Crystal record: Ru3Fe2AlO9 (Cmmm)

Ru3Fe2AlO9 was modelled from Bi3Fe2AlO9 (C2/m; itself made from BiFeO3 by substitution) by replacing Bi by La, then replacing La by Ru.

How was it computed?
PBEsol: plane-wave DFT (VASP), gave the structure
PET-OMat-S: machine-learned potential, relaxed for itself

Computing times, on virtual CPUs of a shared server
Method | k-points | One run
PBEsol (VASP) | 6×6×8 | 4.4 min on 16 CPUs
PET-OMat-S | n/a | under 1 s on 1 CPU
One run is the wall time to compute the 15-atom cell from scratch, at fixed geometry with those k-points, plus any analysis of its bands, orbitals and charges, which differs between methods.

The cell's proportions changed by 24% as it relaxed. A machine-learned potential finds that this structure, once disturbed, distorts and gains at least 608 meV per atom. The last PBEsol run on this cell left a force of 0.13 eV/Å and a stress of 2.8 GPa, so it isn't at rest in the electronic state that this run found. PBEsol often misses the gap of magnetic compounds like this one. Bulk Ru3Fe2AlO9 was computed with parallel spins. At its relaxed geometry under PBEsol, one antiparallel start ends about 25 meV per magnetic atom lower, so the moment, gap and stability given are not the ground state's.

Where are the atoms?
The crystal is orthorhombic, Cmmm (No. 65), with a = 5.899 Å, b = 15.929 Å, c = 3.358 Å. Its sites are O 4i (0, 0.1175, 0), 4f (1/4, 1/4, 1/2), 8q (0.308, 0.0987, 1/2), 2b (0, 1/2, 0); Al 2c (0, 1/2, 1/2); Fe 4j (0, 0.1752, 1/2); Ru 4i (0, 0.3651, 0), 2a (0, 0, 0).

What does the calculation predict?
Volume per atom (Å³): PET-OMat-S gives 11.52

What is known of its stability?
At 0 K, PET-OMat-S finds it unstable, with imaginary vibration at the zone centre (down to 215i cm⁻¹).